Relaxed structures: ZrCuGe

In ZrCuGe, one Zr atom in 8 was replaced by Sc, Ti or Hf. All runs used one cell of 24 atoms, in which the atoms and the lattice relaxed.

ZrCuGe (Pnma), relaxed in r2SCAN:
{"group": "Pnma", "cell": {"a": 6.561, "b": 3.995, "c": 7.377}, "sites": [["Cu", "4c", 0.1725, 0.25, 0.5781], ["Ge", "4c", 0.2214, 0.75, 0.4008], ["Zr", "4c", 0.009, 0.25, 0.1966]]}

ZrCuGe (Pnma), relaxed in PBEsol:
{"group": "Pnma", "cell": {"a": 6.501, "b": 3.974, "c": 7.32}, "sites": [["Cu", "4c", 0.1737, 0.25, 0.5782], ["Ge", "4c", 0.2209, 0.75, 0.4008], ["Zr", "4c", 0.0086, 0.25, 0.1966]]}

ZrCuGe (Pnma), relaxed in HSE06:
{"group": "Pnma", "cell": {"a": 6.561, "b": 4.004, "c": 7.389}, "sites": [["Cu", "4c", 0.1701, 0.75, 0.5766], ["Ge", "4c", 0.2252, 0.25, 0.3995], ["Zr", "4c", 0.0108, 0.75, 0.1976]]}

ZrCuGe (Pnma), relaxed in HSEsol:
{"group": "Pnma", "cell": {"a": 6.504, "b": 3.977, "c": 7.303}, "sites": [["Cu", "4c", 0.1722, 0.25, 0.5775], ["Ge", "4c", 0.2239, 0.75, 0.4009], ["Zr", "4c", 0.0094, 0.25, 0.1988]]}

Sc substituting for Zr in ZrCuGe (Pnma), 1 in 8, relaxed in r2SCAN:
24
Lattice="-6.5546 4.0033 -0.0156 6.5546 4.0033 0.0156 -0.0176 -4.0033 -7.3733" pbc="T T T"
Cu -2.153 1.001 -6.798
Cu 4.391 1.001 -6.803
Ge -4.746 1.001 -6.639
Ge 1.799 1.001 -6.643
Zr -0.076 -1.002 -5.922
Zr -0.076 3.004 -5.922
Zr -3.357 3.022 -5.172
Zr 3.197 2.983 -5.157
Ge -1.488 1.001 -4.42
Ge 5.074 1.001 -4.404
Cu 1.082 1.001 -4.246
Cu 1.092 5.004 -4.233
Cu -1.11 -0.994 -3.125
Cu -1.11 2.996 -3.125
Ge -5.078 3 -2.965
Ge 1.477 3.005 -2.95
Sc -3.222 1.001 -2.224
Zr 3.335 1.001 -2.218
Zr 0.074 1.001 -1.441
Zr 0.041 5.004 -1.449
Ge -1.826 3.002 -0.738
Ge 4.729 3.002 -0.722
Cu -4.408 3.003 -0.59
Cu 2.147 3.002 -0.575

Sc substituting for Zr in ZrCuGe (Pnma), 1 in 8, relaxed in PBEsol:
24
Lattice="-6.4957 3.9826 -0.0109 6.4957 3.9826 0.0109 -0.0123 -3.9826 -7.3144" pbc="T T T"
Cu 4.361 0.996 -6.75
Cu -2.123 0.996 -6.743
Ge -4.695 0.996 -6.585
Ge 1.79 0.996 -6.59
Zr -0.068 -0.998 -5.872
Zr -0.068 2.989 -5.872
Zr -3.319 3.005 -5.125
Zr 3.176 2.969 -5.114
Ge -1.463 0.996 -4.384
Ge 5.039 0.996 -4.374
Cu 1.091 0.996 -4.217
Cu 1.103 4.978 -4.203
Cu -1.114 -0.991 -3.096
Cu -1.114 2.982 -3.096
Ge -5.038 2.985 -2.937
Ge 1.458 2.989 -2.926
Sc -3.194 0.996 -2.208
Zr 3.303 0.996 -2.205
Zr 0.068 0.996 -1.434
Zr 0.04 4.978 -1.441
Ge -1.813 2.987 -0.729
Ge 4.683 2.987 -0.718
Cu -4.374 2.987 -0.581
Cu 2.122 2.987 -0.57

Sc substituting for Zr in ZrCuGe (Pnma), 1 in 8, relaxed in HSE06:
24
Lattice="-6.5583 4.0098 -0.0193 6.5583 4.0098 0.0193 -0.0217 -4.0098 -7.397" pbc="T T T"
Cu -2.176 1.002 -6.834
Cu 4.374 1.002 -6.833
Ge -4.774 1.002 -6.65
Ge 1.774 1.002 -6.65
Zr -0.09 -1.004 -5.94
Zr -0.09 3.009 -5.94
Zr -3.377 3.026 -5.197
Zr 3.181 2.989 -5.178
Ge -1.513 1.002 -4.456
Ge 5.045 1.002 -4.426
Cu 1.059 1.002 -4.246
Cu 1.068 5.012 -4.231
Cu -1.094 -0.994 -3.149
Cu -1.094 2.999 -3.149
Ge -5.059 3.007 -2.967
Ge 1.5 3.007 -2.947
Sc -3.211 1.002 -2.229
Zr 3.349 1.002 -2.215
Zr 0.05 5.012 -1.455
Zr 0.089 1.002 -1.443
Ge -1.802 3.009 -0.75
Ge 4.757 3.006 -0.731
Cu -4.393 3.006 -0.585
Cu 2.165 3.009 -0.566

Sc substituting for Zr in ZrCuGe (Pnma), 1 in 8, relaxed in HSEsol:
24
Lattice="-6.5001 3.9823 -0.016 6.5001 3.9823 0.016 -0.0181 -3.9823 -7.307" pbc="T T T"
Cu -2.139 0.996 -6.744
Cu 4.349 0.996 -6.746
Ge -4.72 0.996 -6.579
Ge 1.769 0.996 -6.579
Zr -0.077 -0.998 -5.858
Zr -0.077 2.989 -5.858
Zr -3.334 3.004 -5.14
Zr 3.166 2.969 -5.124
Ge -1.487 0.996 -4.387
Ge 5.013 0.996 -4.365
Cu 1.067 0.996 -4.202
Cu 1.078 4.978 -4.188
Cu -1.1 -0.989 -3.102
Cu -1.1 2.98 -3.102
Ge -5.021 2.986 -2.938
Ge 1.479 2.988 -2.921
Sc -3.191 0.996 -2.193
Zr 3.311 0.996 -2.184
Zr 0.077 0.996 -1.436
Zr 0.042 4.978 -1.447
Ge -1.794 2.987 -0.73
Ge 4.706 2.986 -0.714
Cu -4.366 2.985 -0.581
Cu 2.134 2.989 -0.565

Ti substituting for Zr in ZrCuGe (Pnma), 1 in 8, relaxed in r2SCAN:
24
Lattice="-6.5227 3.9773 0.0062 6.5227 3.9773 -0.0062 0.007 -3.9773 -7.3613" pbc="T T T"
Cu -2.123 0.994 -6.791
Cu 4.352 0.994 -6.81
Ge -4.695 0.994 -6.647
Ge 1.806 0.994 -6.594
Zr -0.064 -0.999 -5.918
Zr -0.064 2.988 -5.918
Zr -3.321 2.975 -5.115
Zr 3.201 2.991 -5.122
Ge -1.465 0.994 -4.372
Ge 5.078 0.994 -4.425
Cu -5.379 0.994 -4.254
Cu 1.108 0.994 -4.225
Cu -1.118 2.987 -3.106
Cu 5.405 2.978 -3.112
Ge -5.04 2.953 -2.925
Ge 1.483 3.013 -2.932
Ti -3.187 0.994 -2.265
Zr 3.326 0.994 -2.237
Zr 0.052 0.994 -1.457
Zr 0.068 4.972 -1.439
Ge -1.833 2.96 -0.755
Ge 4.689 3.006 -0.761
Cu -4.359 2.946 -0.575
Cu 2.163 3.02 -0.582

Ti substituting for Zr in ZrCuGe (Pnma), 1 in 8, relaxed in PBEsol:
24
Lattice="-6.4636 3.9572 0.0057 6.4636 3.9572 -0.0057 0.0064 -3.9572 -7.3045" pbc="T T T"
Cu 4.323 0.989 -6.755
Cu -2.097 0.989 -6.737
Ge -4.649 0.989 -6.595
Ge 1.792 0.989 -6.546
Zr -0.06 -0.994 -5.871
Zr -0.06 2.973 -5.871
Zr -3.288 2.963 -5.079
Zr 3.175 2.973 -5.084
Ge 5.037 0.989 -4.389
Ge -1.45 0.989 -4.34
Cu -5.32 0.989 -4.222
Cu 1.106 0.989 -4.194
Cu -1.116 2.971 -3.081
Cu 5.347 2.965 -3.086
Ge -4.999 2.939 -2.905
Ge 1.465 2.997 -2.91
Ti -3.163 0.989 -2.245
Zr 3.293 0.989 -2.219
Zr 0.05 0.989 -1.446
Zr 0.063 4.946 -1.429
Ge 4.644 2.99 -0.753
Ge -1.82 2.946 -0.748
Cu -4.33 2.933 -0.572
Cu 2.133 3.003 -0.577

Ti substituting for Zr in ZrCuGe (Pnma), 1 in 8, relaxed in HSE06:
24
Lattice="-6.5232 3.9838 0.0087 6.5232 3.9838 -0.0087 0.0098 -3.9838 -7.3792" pbc="T T T"
Cu -2.141 0.996 -6.817
Cu 4.334 0.996 -6.841
Ge -4.718 0.996 -6.648
Ge 1.783 0.996 -6.599
Zr -0.074 -1.003 -5.927
Zr -0.074 2.994 -5.927
Zr -3.332 2.977 -5.127
Zr 3.191 2.999 -5.136
Ge 5.055 0.996 -4.451
Ge -1.483 0.996 -4.393
Cu 1.126 4.98 -4.263
Cu 1.098 0.996 -4.227
Cu -1.099 -1.003 -3.125
Cu -1.099 2.995 -3.125
Ge -5.016 2.959 -2.92
Ge 1.507 3.017 -2.929
Ti -3.173 0.996 -2.262
Zr 3.34 0.996 -2.24
Zr 0.061 0.996 -1.468
Zr 0.085 4.98 -1.451
Ge -1.808 2.966 -0.766
Ge 4.716 3.009 -0.775
Cu -4.343 2.951 -0.562
Cu 2.181 3.024 -0.571

Ti substituting for Zr in ZrCuGe (Pnma), 1 in 8, relaxed in HSEsol:
24
Lattice="-6.4642 3.9565 0.008 6.4642 3.9565 -0.008 0.009 -3.9565 -7.2918" pbc="T T T"
Cu 4.31 0.989 -6.752
Cu -2.108 0.989 -6.73
Ge -4.667 0.989 -6.581
Ge 1.777 0.989 -6.534
Zr -0.064 -0.995 -5.849
Zr -0.064 2.973 -5.849
Zr -3.293 2.958 -5.076
Zr 3.171 2.976 -5.084
Ge 5.02 0.989 -4.386
Ge -1.464 0.989 -4.33
Cu -5.332 0.989 -4.21
Cu 1.101 0.989 -4.184
Cu -1.104 2.974 -3.081
Cu 5.36 2.961 -3.089
Ge -4.981 2.939 -2.897
Ge 1.483 2.996 -2.905
Ti -3.155 0.989 -2.226
Zr 3.301 0.989 -2.205
Zr 0.051 0.989 -1.458
Zr 0.075 4.946 -1.442
Ge 4.663 2.989 -0.754
Ge -1.802 2.946 -0.746
Cu -4.317 2.932 -0.563
Cu 2.147 3.003 -0.571

Hf substituting for Zr in ZrCuGe (Pnma), 1 in 8, relaxed in r2SCAN:
24
Lattice="-6.5499 3.989 0.001 6.5499 3.989 -0.001 0.0011 -3.989 -7.3768" pbc="T T T"
Cu -2.144 0.997 -6.801
Cu 4.392 0.997 -6.81
Ge -4.721 0.997 -6.649
Ge 1.82 0.997 -6.636
Zr -0.06 -1 -5.929
Zr -0.06 2.994 -5.929
Zr -3.335 2.993 -5.136
Zr 3.215 2.991 -5.137
Ge -1.455 0.997 -4.413
Ge 5.102 0.997 -4.423
Cu -5.41 0.997 -4.263
Cu 1.125 0.997 -4.257
Cu -1.133 2.991 -3.11
Cu 5.417 2.993 -3.111
Ge -5.092 2.986 -2.951
Ge 1.458 2.997 -2.952
Hf -3.213 0.997 -2.245
Zr 3.336 0.997 -2.243
Zr 0.058 0.997 -1.448
Zr 0.061 4.986 -1.447
Ge -1.829 2.988 -0.737
Ge 4.721 2.995 -0.738
Cu -4.395 2.98 -0.579
Cu 2.155 3.004 -0.58

Hf substituting for Zr in ZrCuGe (Pnma), 1 in 8, relaxed in PBEsol:
24
Lattice="-6.4918 3.9709 0.0006 6.4918 3.9709 -0.0006 0.0007 -3.9709 -7.3181" pbc="T T T"
Cu 4.364 0.993 -6.753
Cu -2.116 0.993 -6.746
Ge -4.677 0.993 -6.597
Ge 1.807 0.993 -6.585
Zr -0.056 -0.995 -5.878
Zr -0.056 2.981 -5.878
Zr -3.303 2.979 -5.098
Zr 3.189 2.977 -5.099
Ge -1.438 0.993 -4.38
Ge 5.059 0.993 -4.386
Cu -5.354 0.993 -4.23
Cu 1.125 0.993 -4.225
Cu -1.131 2.977 -3.085
Cu 5.36 2.979 -3.086
Ge -5.052 2.974 -2.93
Ge 1.44 2.982 -2.93
Hf -3.188 0.993 -2.223
Zr 3.303 0.993 -2.222
Zr 0.055 0.993 -1.44
Zr 0.057 4.964 -1.439
Ge -1.815 2.976 -0.728
Ge 4.677 2.981 -0.729
Cu -4.367 2.968 -0.575
Cu 2.125 2.988 -0.576

Hf substituting for Zr in ZrCuGe (Pnma), 1 in 8, relaxed in HSE06:
24
Lattice="-6.5534 3.998 -0.0007 6.5534 3.998 0.0007 -0.0007 -3.998 -7.3942" pbc="T T T"
Cu -2.163 0.999 -6.827
Cu 4.38 0.999 -6.834
Ge -4.75 1 -6.653
Ge 1.796 0.999 -6.642
Zr -0.073 -1.002 -5.937
Zr -0.073 3.001 -5.937
Zr -3.35 3.001 -5.157
Zr 3.203 2.996 -5.156
Ge -1.48 0.999 -4.437
Ge 5.078 0.999 -4.442
Cu 1.108 0.999 -4.258
Cu 1.117 4.997 -4.263
Cu -1.114 -0.999 -3.13
Cu -1.114 2.998 -3.13
Ge -5.073 2.995 -2.95
Ge 1.481 3.002 -2.949
Hf -3.203 0.999 -2.243
Zr 3.349 0.999 -2.241
Zr 0.071 0.999 -1.456
Zr 0.072 4.997 -1.456
Ge -1.805 2.996 -0.748
Ge 4.748 3 -0.747
Cu -4.384 2.99 -0.571
Cu 2.169 3.007 -0.57

Hf substituting for Zr in ZrCuGe (Pnma), 1 in 8, relaxed in HSEsol:
24
Lattice="-6.4977 3.9704 -0.0003 6.4977 3.9704 0.0003 -0.0003 -3.9704 -7.3059" pbc="T T T"
Cu -2.131 0.993 -6.74
Cu 4.356 0.993 -6.747
Ge -4.702 0.993 -6.583
Ge 1.789 0.993 -6.573
Zr -0.063 -0.995 -5.858
Zr -0.063 2.98 -5.858
Zr -3.312 2.98 -5.103
Zr 3.185 2.976 -5.103
Ge -1.459 0.993 -4.373
Ge 5.044 0.993 -4.38
Cu -5.375 0.993 -4.218
Cu 1.112 0.993 -4.212
Cu -1.118 -0.992 -3.087
Cu -1.118 2.978 -3.087
Ge -5.038 2.974 -2.924
Ge 1.46 2.981 -2.924
Hf -3.185 0.993 -2.208
Zr 3.312 0.993 -2.206
Zr 0.061 0.993 -1.447
Zr 0.063 4.963 -1.447
Ge -1.798 2.975 -0.729
Ge 4.7 2.98 -0.729
Cu -4.36 2.969 -0.569
Cu 2.138 2.986 -0.568
